Relaxed structures: HgS

Biaxial strain was applied to HgS in the (0001) plane. Positive strain is tensile. The atoms and the rest of the lattice relaxed, so that the only stress is the imposed one.

HgS (P3221), -1% biaxial strain in the (0001) plane, relaxed in PBE+D3(BJ) (VASP):
{"group": "P3_221", "cell": {"a": 4.124, "c": 9.574}, "sites": [["Hg", "3b", 0, 0.7069, "5/6"], ["S", "3a", 0, 0.5048, "1/3"]]}

HgS (P3221), -2% biaxial strain in the (0001) plane, relaxed in PBE+D3(BJ) (VASP):
{"group": "P3_221", "cell": {"a": 4.082, "c": 9.642}, "sites": [["Hg", "3b", 0, 0.7038, "5/6"], ["S", "3a", 0, 0.5083, "1/3"]]}

HgS (P3221), -3% biaxial strain in the (0001) plane, relaxed in PBE+D3(BJ) (VASP) (doubtful):
{"group": "P3_221", "cell": {"a": 4.04, "c": 9.711}, "sites": [["Hg", "3b", 0, 0.7003, "5/6"], ["S", "3a", 0, 0.5122, "1/3"]]}

HgS (P3221), -3% biaxial strain in the (0001) plane, other dimensions held, relaxed in PBE+D3(BJ) (VASP):
{"group": "P3_221", "cell": {"a": 4.04, "c": 9.505}, "sites": [["Hg", "3b", 0, 0.6901, "5/6"], ["S", "3a", 0, 0.5209, "1/3"]]}
